Computed properties of YNi2Mg3 (P6/mmm)

YNi2Mg3 was derived from YNi2Zn3 (P6/mmm) by replacing Zn by Mg.

How was it computed?
We optimised the atoms and lattice with plane-wave r2SCAN in our DFT code, keeping the symmetry. For comparison we relaxed it with the hybrid HSE06 (our DFT code), PBEsol (our DFT code) and the machine-learned potential MACE-MPA-0.

Computing times, on virtual CPUs of a shared AMD EPYC server
Method | k-points | One run
r2SCAN (our DFT code) | 9×9×10 | 47 s on 1 CPU
PBEsol (our DFT code) | 9×9×10 | 29 s on 1 CPU
r2SCAN+rVV10 (VASP) | 9×9×10 | not given
HSE06 (our DFT code) | 7×7×8 | 94 s on 6 CPUs
MACE-MPA-0 | n/a | under 1 s on 1 CPU
PBEsol+DMFT (w2dynamics) | 12×10×10 | not given
One run is the wall time to compute the 6-atom cell from scratch, at fixed geometry with those k-points, plus any analysis of its bands, orbitals and charges, which differs between methods. DMFT's k-points and times are for primitive cells, which can have fewer atoms, and one run covers its bands and all the iterations of its loop.

A machine-learned potential finds that this structure, once disturbed, distorts and gains at least 41 meV per atom. The properties listed below are for a state with no moment on Ni. HSE06 tends to make a metal's bands too wide and its moments too large, so a GGA is often nearer to measurement. The density of states is a broadened average over interpolated bands, and can be 20% or more from the value at the Fermi level itself.

Where are the atoms?
The crystal is hexagonal (P6/mmm). Its primitive cell in POSCAR format:
YNi2Mg3
1.0
5.5737 0 0
-2.7869 4.827 0
0 0 4.1241
Ni Mg Y
2 3 1
Direct
0.3333 0.6667 0
0.6667 0.3333 0
0.5 0 0.5
0.5 0.5 0.5
0 0.5 0.5
0 0 0

What does the calculation predict?
Property | r2SCAN | HSE06 | PBEsol | MACE-MPA-0
Formation energy (eV/atom) | −0.089 | −0.140 | −0.094 | −0.123
Volume per atom (Å³) | 18.49 | 18.60 | 18.14 | 18.83
Bulk modulus (GPa) | 71 | 67 | 71 | 54
Density of states at E_F (states/eV per atom) | 0.58 | 0.49 | 0.60 | n/a
Shear modulus (GPa) | 36 | n/a | 36 | 32
Debye temperature from elasticity (K) | 366 | n/a | 368 | 349
Highest phonon at Γ (cm⁻¹) | n/a | 429 | 446 | 392

It has no band gap in r2SCAN. It has none in HSE06 either. Dynamical mean-field theory (PBEsol+DMFT in w2dynamics; U = 8.5 eV and J = 0.93 eV on Ni d) describes the paramagnet at 600 K. Such results depend on U and J. The paramagnet is a Fermi liquid. It has a mass enhancement of 1.1 and no large unscreened d moment.

What is known of its stability?
At 0 K, PBEsol finds no imaginary vibration at the zone centre, though MACE-MPA-0 finds it unstable, with imaginary vibration in a supercell of 48 atoms (down to 79i cm⁻¹).